Relaxed structures: BiS2

In BiS2, every Bi atom was replaced by P or As. Each began in the structure of BiS2, and the atoms and the lattice relaxed within its symmetry.

BiS2 (C2/m), relaxed in HSE06+D3(BJ) (our DFT code):
{"group": "C2/m", "cell": {"a": 15.653, "b": 3.957, "c": 11.059, "beta": 128.02}, "sites": [["Bi", "4i", 0.1005, 0, 0.3726], ["Bi", "4i", 0.2076, 0, 0.1139], ["S", "4i", 0.0362, 0.5, 0.9474], ["S", "4i", 0.0761, 0.5, 0.5304], ["S", "4i", 0.1542, 0, 0.8374], ["S", "4i", 0.2154, 0.5, 0.3491]]}

BiS2 (C2/m), relaxed in LDA (CP2K):
{"group": "C2/m", "cell": {"a": 15.688, "b": 3.98, "c": 11.145, "beta": 127.93}, "sites": [["Bi", "4i", 0.1016, 0, 0.3765], ["Bi", "4i", 0.2051, 0, 0.1101], ["S", "4i", 0.0353, 0.5, 0.9462], ["S", "4i", 0.0773, 0.5, 0.5341], ["S", "4i", 0.1532, 0, 0.8351], ["S", "4i", 0.2136, 0.5, 0.3458]]}

PS2 (C2/m), unstable to distortion according to a learned potential, relaxed in r2SCAN+D3(BJ) (our DFT code):
{"group": "C2/m", "cell": {"a": 13.934, "b": 3.539, "c": 11.147, "beta": 117.17}, "sites": [["P", "4i", 0.1376, 0, 0.4599], ["P", "4i", 0.1688, 0, 0.0421], ["S", "4i", 0.0311, 0.5, 0.9318], ["S", "4i", 0.081, 0.5, 0.5674], ["S", "4i", 0.1904, 0, 0.8673], ["S", "4i", 0.2129, 0.5, 0.3653]]}

PS2 (C2/m), unstable to distortion according to a learned potential, relaxed in rVV10 (our DFT code):
{"group": "C2/m", "cell": {"a": 14.352, "b": 3.625, "c": 11.391, "beta": 121.63}, "sites": [["P", "4i", 0.1354, 0, 0.4529], ["P", "4i", 0.1756, 0, 0.047], ["S", "4i", 0.0303, 0.5, 0.9338], ["S", "4i", 0.0853, 0.5, 0.564], ["S", "4i", 0.1777, 0, 0.861], ["S", "4i", 0.2078, 0.5, 0.3602]]}

PS2 (C2/m), unstable to distortion according to a learned potential, relaxed in HSE06+D3(BJ) (our DFT code):
{"group": "C2/m", "cell": {"a": 13.824, "b": 3.483, "c": 10.954, "beta": 120.49}, "sites": [["P", "4i", 0.1329, 0, 0.4496], ["P", "4i", 0.1738, 0, 0.0493], ["S", "4i", 0.0312, 0.5, 0.9324], ["S", "4i", 0.0855, 0.5, 0.5642], ["S", "4i", 0.1823, 0, 0.8634], ["S", "4i", 0.2096, 0.5, 0.3626]]}

AsS2 (C2/m), unstable to distortion according to a learned potential, relaxed in r2SCAN+D3(BJ) (our DFT code):
{"group": "C2/m", "cell": {"a": 14.65, "b": 3.683, "c": 11.415, "beta": 123.34}, "sites": [["As", "4i", 0.1285, 0, 0.4382], ["As", "4i", 0.1814, 0, 0.0598], ["S", "4i", 0.031, 0.5, 0.9379], ["S", "4i", 0.084, 0.5, 0.5584], ["S", "4i", 0.1716, 0, 0.8567], ["S", "4i", 0.208, 0.5, 0.357]]}

AsS2 (C2/m), unstable to distortion according to a learned potential, relaxed in rVV10 (our DFT code):
{"group": "C2/m", "cell": {"a": 15.009, "b": 3.769, "c": 11.555, "beta": 125.09}, "sites": [["As", "4i", 0.1272, 0, 0.4347], ["As", "4i", 0.1851, 0, 0.0635], ["S", "4i", 0.0315, 0.5, 0.9393], ["S", "4i", 0.0848, 0.5, 0.557], ["S", "4i", 0.1658, 0, 0.8515], ["S", "4i", 0.2049, 0.5, 0.3523]]}

AsS2 (C2/m), unstable to distortion according to a learned potential, relaxed in HSE06+D3(BJ) (our DFT code):
{"group": "C2/m", "cell": {"a": 14.517, "b": 3.632, "c": 11.089, "beta": 124.64}, "sites": [["As", "4i", 0.1251, 0, 0.4302], ["As", "4i", 0.1848, 0, 0.0663], ["S", "4i", 0.032, 0.5, 0.9379], ["S", "4i", 0.0854, 0.5, 0.5564], ["S", "4i", 0.1681, 0, 0.8528], ["S", "4i", 0.2073, 0.5, 0.3539]]}

AsS2 (C2/m), unstable to distortion according to a learned potential, relaxed in LDA (CP2K):
{"group": "C2/m", "cell": {"a": 14.604, "b": 3.633, "c": 11.015, "beta": 125.87}, "sites": [["As", "4i", 0.1237, 0, 0.4249], ["As", "4i", 0.1886, 0, 0.071], ["S", "4i", 0.0322, 0.5, 0.938], ["S", "4i", 0.0862, 0.5, 0.5556], ["S", "4i", 0.1634, 0, 0.8469], ["S", "4i", 0.205, 0.5, 0.3487]]}
